Relaxed structures: FeNiSi4

One point defect at a time was put into FeNiSi4: Si vacancy (4-fold site); Si-on-Ni antisite. The perfect cell has 24 atoms. Its lattice was held, and the atoms relaxed.

A neutral Si vacancy (4-fold site) in FeNiSi4 (R-3m), 24-atom cell, relaxed in PBE (VASP):
{"group": "R3m", "cell": {"a": 7.613, "c": 18.746}, "sites": [["Fe", "3a", 0, 0, 0.0073], ["Fe", "9b", 0.1697, 0.3394, 0.3311], ["Ni", "3a", 0, 0, 0.4939], ["Ni", "9b", 0.0031, 0.5015, 0.5021], ["Si", "3a", 0, 0, 0.1276], ["Si", "3a", 0, 0, 0.3683], ["Si", "3a", 0, 0, 0.6222], ["Si", "9b", 0.002, 0.501, 0.6291], ["Si", "9b", 0.0037, 0.5018, 0.3751], ["Si", "9b", 0.1682, 0.3365, 0.2086], ["Si", "9b", 0.169, 0.3379, 0.4552]]}

A neutral Si-on-Ni antisite in FeNiSi4 (R-3m), 24-atom cell, relaxed in PBE (VASP):
{"group": "R-3m", "cell": {"a": 7.613, "c": 18.746}, "sites": [["Fe", "3b", 0, 0, 0.5], ["Fe", "9d", 0, 0.5, 0.5], ["Ni", "9e", 0, 0.5, 0], ["Si", "3a", 0, 0, 0], ["Si", "6c", 0, 0, 0.133], ["Si", "6c", 0, 0, 0.3787], ["Si", "18h", 0.0029, 0.5015, 0.128], ["Si", "18h", 0.0159, 0.5079, 0.3798]]}
